Relaxed structures: KCd2InSe4

Biaxial strain was applied to KCd2InSe4 in the (001) plane. Positive strain is tensile. Indices refer to the conventional cell of the ordered crystal (I-42m). The atoms and the rest of the lattice relaxed, so that the only stress is the imposed one.

KCd2InSe4 (I-42m), relaxed in PBEsol (our DFT code):
{"group": "I-42m", "cell": {"a": 6.715, "c": 10.891}, "sites": [["Cd", "4d", 0, 0.5, 0.25], ["In", "2b", 0, 0, 0.5], ["K", "2a", 0, 0, 0], ["Se", "8i", 0.2184, 0.2184, 0.3595]]}

KCd2InSe4 (I-42m), relaxed in MS0 (VASP) (doubtful: it relaxed to a cell whose proportions differ from the given one's by over 8%):
{"group": "I-42m", "cell": {"a": 6.759, "c": 11.126}, "sites": [["Cd", "4d", 0, 0.5, 0.25], ["In", "2b", 0, 0, 0.5], ["K", "2a", 0, 0, 0], ["Se", "8i", 0.2163, 0.2163, 0.3599]]}

KCd2InSe4 (I-42m), relaxed in WC (SIESTA) (doubtful: it relaxed to a cell whose proportions differ from the given one's by over 8%):
{"group": "I-42m", "cell": {"a": 7.018, "c": 9.633}, "sites": [["Cd", "4d", 0, 0.5, 0.25], ["In", "2b", 0, 0, 0.5], ["K", "2a", 0, 0, 0], ["Se", "8i", 0.2188, 0.2188, 0.354]]}

KCd2InSe4 (I-42m), +1% biaxial strain in the (001) plane, relaxed in r2SCAN (our DFT code):
{"group": "I-42m", "cell": {"a": 6.969, "c": 10.067}, "sites": [["Cd", "4d", 0, 0.5, 0.25], ["In", "2b", 0, 0, 0.5], ["K", "2a", 0, 0, 0], ["Se", "8i", 0.2162, 0.2162, 0.356]]}

KCd2InSe4 (I-42m), +1% biaxial strain in the (001) plane, relaxed in PBEsol (our DFT code) (doubtful: it relaxed to a cell whose proportions differ from the given one's by over 8%):
{"group": "I-42m", "cell": {"a": 6.782, "c": 10.615}, "sites": [["Cd", "4d", 0, 0.5, 0.25], ["In", "2b", 0, 0, 0.5], ["K", "2a", 0, 0, 0], ["Se", "8i", 0.2181, 0.2181, 0.3584]]}

KCd2InSe4 (I-42m), +1% biaxial strain in the (001) plane, relaxed in MS0 (VASP) (doubtful: it relaxed to a cell whose proportions differ from the given one's by over 8%):
{"group": "I-42m", "cell": {"a": 6.826, "c": 10.881}, "sites": [["Cd", "4d", 0, 0.5, 0.25], ["In", "2b", 0, 0, 0.5], ["K", "2a", 0, 0, 0], ["Se", "8i", 0.2159, 0.2159, 0.359]]}

KCd2InSe4 (I-42m), +1% biaxial strain in the (001) plane, relaxed in HSE06 (our DFT code) (doubtful: it relaxed to a cell whose proportions differ from the given one's by over 8%):
{"group": "I-42m", "cell": {"a": 6.776, "c": 11.032}, "sites": [["Cd", "4d", 0, 0.5, 0.25], ["In", "2b", 0, 0, 0.5], ["K", "2a", 0, 0, 0], ["Se", "8i", 0.2166, 0.2166, 0.3604]]}

KCd2InSe4 (I-42m), +2% biaxial strain in the (001) plane, relaxed in r2SCAN (our DFT code):
{"group": "I-42m", "cell": {"a": 7.038, "c": 9.78}, "sites": [["Cd", "4d", 0, 0.5, 0.25], ["In", "2b", 0, 0, 0.5], ["K", "2a", 0, 0, 0], ["Se", "8i", 0.2156, 0.2156, 0.3541]]}

KCd2InSe4 (I-42m), +2% biaxial strain in the (001) plane, relaxed in PBEsol (our DFT code) (doubtful: it relaxed to a cell whose proportions differ from the given one's by over 8%):
{"group": "I-42m", "cell": {"a": 6.849, "c": 10.327}, "sites": [["Cd", "4d", 0, 0.5, 0.25], ["In", "2b", 0, 0, 0.5], ["K", "2a", 0, 0, 0], ["Se", "8i", 0.2177, 0.2177, 0.3571]]}

KCd2InSe4 (I-42m), +2% biaxial strain in the (001) plane, relaxed in MS0 (VASP) (doubtful: it relaxed to a cell whose proportions differ from the given one's by over 8%):
{"group": "I-42m", "cell": {"a": 6.894, "c": 10.6}, "sites": [["Cd", "4d", 0, 0.5, 0.25], ["In", "2b", 0, 0, 0.5], ["K", "2a", 0, 0, 0], ["Se", "8i", 0.2156, 0.2156, 0.3578]]}

KCd2InSe4 (I-42m), +2% biaxial strain in the (001) plane, relaxed in HSE06 (our DFT code) (doubtful: it relaxed to a cell whose proportions differ from the given one's by over 8%):
{"group": "I-42m", "cell": {"a": 6.843, "c": 10.779}, "sites": [["Cd", "4d", 0, 0.5, 0.25], ["In", "2b", 0, 0, 0.5], ["K", "2a", 0, 0, 0], ["Se", "8i", 0.2162, 0.2162, 0.3595]]}

KCd2InSe4 (I-42m), +3% biaxial strain in the (001) plane, relaxed in r2SCAN (our DFT code):
{"group": "I-42m", "cell": {"a": 7.107, "c": 9.512}, "sites": [["Cd", "4d", 0, 0.5, 0.25], ["In", "2b", 0, 0, 0.5], ["K", "2a", 0, 0, 0], ["Se", "8i", 0.2149, 0.2149, 0.352]]}

KCd2InSe4 (I-42m), +3% biaxial strain in the (001) plane, relaxed in PBEsol (our DFT code) (doubtful: it relaxed to a cell whose proportions differ from the given one's by over 8%):
{"group": "I-42m", "cell": {"a": 6.916, "c": 10.032}, "sites": [["Cd", "4d", 0, 0.5, 0.25], ["In", "2b", 0, 0, 0.5], ["K", "2a", 0, 0, 0], ["Se", "8i", 0.2173, 0.2173, 0.3555]]}

KCd2InSe4 (I-42m), +3% biaxial strain in the (001) plane, relaxed in MS0 (VASP) (doubtful: it relaxed to a cell whose proportions differ from the given one's by over 8%):
{"group": "I-42m", "cell": {"a": 6.962, "c": 10.34}, "sites": [["Cd", "4d", 0, 0.5, 0.25], ["In", "2b", 0, 0, 0.5], ["K", "2a", 0, 0, 0], ["Se", "8i", 0.2151, 0.2151, 0.3565]]}

KCd2InSe4 (I-42m), +3% biaxial strain in the (001) plane, relaxed in HSE06 (our DFT code) (doubtful: it relaxed to a cell whose proportions differ from the given one's by over 8%):
{"group": "I-42m", "cell": {"a": 6.91, "c": 10.518}, "sites": [["Cd", "4d", 0, 0.5, 0.25], ["In", "2b", 0, 0, 0.5], ["K", "2a", 0, 0, 0], ["Se", "8i", 0.2158, 0.2158, 0.3583]]}

KCd2InSe4 (I-42m), +3% biaxial strain in the (001) plane, relaxed in WC (SIESTA) (doubtful: it relaxed to a cell whose proportions differ from the given one's by over 8%):
{"group": "I-42m", "cell": {"a": 7.234, "c": 8.839}, "sites": [["Cd", "4d", 0, 0.5, 0.25], ["In", "2b", 0, 0, 0.5], ["K", "2a", 0, 0, 0], ["Se", "8i", 0.216, 0.216, 0.3462]]}

KCd2InSe4 (I-42m), +3% biaxial strain in the (001) plane, other dimensions held, relaxed in r2SCAN (our DFT code):
{"group": "I-42m", "cell": {"a": 7.107, "c": 10.358}, "sites": [["Cd", "4d", 0, 0.5, 0.25], ["In", "2b", 0, 0, 0.5], ["K", "2a", 0, 0, 0], ["Se", "8i", 0.2131, 0.2131, 0.3557]]}

KCd2InSe4 (I-42m), +3% biaxial strain in the (001) plane, other dimensions held, relaxed in PBEsol (our DFT code) (doubtful: it relaxed to a cell whose proportions differ from the given one's by over 8%):
{"group": "I-42m", "cell": {"a": 6.916, "c": 10.892}, "sites": [["Cd", "4d", 0, 0.5, 0.25], ["In", "2b", 0, 0, 0.5], ["K", "2a", 0, 0, 0], ["Se", "8i", 0.2152, 0.2152, 0.3579]]}

KCd2InSe4 (I-42m), +3% biaxial strain in the (001) plane, other dimensions held, relaxed in MS0 (VASP) (doubtful: it relaxed to a cell whose proportions differ from the given one's by over 8%):
{"group": "I-42m", "cell": {"a": 6.962, "c": 11.127}, "sites": [["Cd", "4d", 0, 0.5, 0.25], ["In", "2b", 0, 0, 0.5], ["K", "2a", 0, 0, 0], ["Se", "8i", 0.2134, 0.2134, 0.3589]]}

KCd2InSe4 (I-42m), +3% biaxial strain in the (001) plane, other dimensions held, relaxed in HSE06 (our DFT code) (doubtful: it relaxed to a cell whose proportions differ from the given one's by over 8%):
{"group": "I-42m", "cell": {"a": 6.91, "c": 11.278}, "sites": [["Cd", "4d", 0, 0.5, 0.25], ["In", "2b", 0, 0, 0.5], ["K", "2a", 0, 0, 0], ["Se", "8i", 0.2139, 0.2139, 0.3601]]}
